Relaxed structures: NiPSe3

In NiPSe3, one P atom in 6 was replaced by Si or Ge. All runs used one cell of 30 atoms, in which the atoms and the lattice relaxed.

Si substituting for P in NiPSe3 (C2/m), 1 in 6, spin-polarized, not the ground state, relaxed in r2SCAN+rVV10:
30
Lattice="1.0266 -5.3117 6.5897 1.0266 5.3117 6.5897 -8.1698 0 6.5918" pbc="T T T"
Se -0.082 -1.917 4.988
Se -2.947 0 4.998
Se -0.082 1.917 4.988
P -5.109 0 5.49
Ni 1.022 -3.527 6.59
Ni -2.027 -1.771 6.591
Ni -2.027 1.771 6.591
Ni 1.022 3.527 6.59
P 1.032 0 7.626
P -5.098 0 7.675
Se -0.959 -3.443 8.201
Se -4.025 -1.866 8.169
Se -7.251 0 8.178
Se -1.121 0 8.196
Se -4.025 1.866 8.169
Se -0.959 3.443 8.201
Se -5.161 -3.441 11.588
Se -2.093 -1.867 11.624
Se -4.939 0 11.569
Se 1.139 0 11.619
Se -2.093 1.867 11.624
Se -5.161 3.441 11.588
Si -7.149 0 12.003
P -1.016 0 12.118
Ni -4.087 -1.763 13.177
Ni -4.087 1.763 13.177
P -1.008 0 14.301
Se -6.062 -1.865 14.778
Se -3.166 0 14.791
Se -6.062 1.865 14.778

Si substituting for P in NiPSe3 (C2/m), 1 in 6, spin-polarized, not the ground state, relaxed in rVV10:
30
Lattice="1.0548 -5.4016 6.4891 1.0548 5.4016 6.4891 -8.2914 0 6.4751" pbc="T T T"
Se -0.077 -1.958 4.879
Se -2.934 0 4.913
Se -0.077 1.958 4.879
P -5.18 0 5.341
Ni 1.053 -3.578 6.495
Ni -2.045 -1.798 6.489
Ni -2.045 1.798 6.489
Ni 1.053 3.578 6.495
P 1.059 0 7.544
P -5.169 0 7.58
Se -0.947 -3.469 8.079
Se -4.062 -1.924 8.05
Se -7.39 0 8.053
Se -1.154 0 8.093
Se -4.062 1.924 8.05
Se -0.947 3.469 8.079
Se -5.244 -3.462 11.395
Se -2.123 -1.93 11.428
Se -4.982 0 11.35
Se 1.219 0 11.431
Se -2.123 1.93 11.428
Se -5.244 3.462 11.395
Si -7.241 0 11.766
P -1.009 0 11.883
Ni -4.137 -1.798 12.97
Ni -4.137 1.798 12.97
P -1.003 0 14.119
Se -6.125 -1.918 14.56
Se -3.236 0 14.563
Se -6.125 1.918 14.56

Ge substituting for P in NiPSe3 (C2/m), 1 in 6, spin-polarized, not the ground state, relaxed in r2SCAN+rVV10:
30
Lattice="1.0294 -5.3238 6.5913 1.0294 5.3238 6.5913 -8.188 0 6.5925" pbc="T T T"
Se -0.126 -1.999 4.986
Se -2.957 0 5.005
Se -0.126 1.999 4.986
P -5.12 0 5.492
Ni 1.02 -3.54 6.595
Ni -2.033 -1.782 6.595
Ni -2.033 1.782 6.595
Ni 1.02 3.54 6.595
P 1.034 0 7.632
P -5.107 0 7.679
Se -0.965 -3.455 8.213
Se -4.036 -1.869 8.172
Se -7.261 0 8.183
Se -1.12 0 8.19
Se -4.036 1.869 8.172
Se -0.965 3.455 8.213
Se -5.17 -3.452 11.595
Se -2.095 -1.868 11.63
Se -4.861 0 11.565
Se 1.14 0 11.629
Se -2.095 1.868 11.63
Se -5.17 3.452 11.595
Ge -7.165 0 11.94
P -1.017 0 12.131
Ni -4.089 -1.766 13.18
Ni -4.089 1.766 13.18
P -1.01 0 14.316
Se -6.075 -1.867 14.768
Se -3.168 0 14.802
Se -6.075 1.867 14.768

Ge substituting for P in NiPSe3 (C2/m), 1 in 6, spin-polarized, not the ground state, relaxed in rVV10:
30
Lattice="1.0588 -5.4184 6.474 1.0588 5.4184 6.474 -8.3174 0 6.4589" pbc="T T T"
Se -0.138 -2.074 4.875
Se -2.937 0 4.913
Se -0.138 2.074 4.875
P -5.196 0 5.31
Ni 1.051 -3.592 6.487
Ni -2.053 -1.811 6.479
Ni -2.053 1.811 6.479
Ni 1.051 3.592 6.487
P 1.063 0 7.501
P -5.182 0 7.552
Se -4.078 -1.927 8.029
Se -7.406 0 8.032
Se -4.078 1.927 8.029
Se -0.953 -3.485 8.078
Se -1.145 0 8.066
Se -0.953 3.485 8.078
Se -4.87 0 11.337
Se -5.264 -3.472 11.373
Se -2.131 -1.934 11.414
Se 1.222 0 11.416
Se -2.131 1.934 11.414
Se -5.264 3.472 11.373
Ge -7.264 0 11.603
P -1.013 0 11.867
Ni -4.143 -1.802 12.944
Ni -4.143 1.802 12.944
P -1.006 0 14.109
Se -6.146 -1.913 14.515
Se -3.237 0 14.549
Se -6.146 1.913 14.515
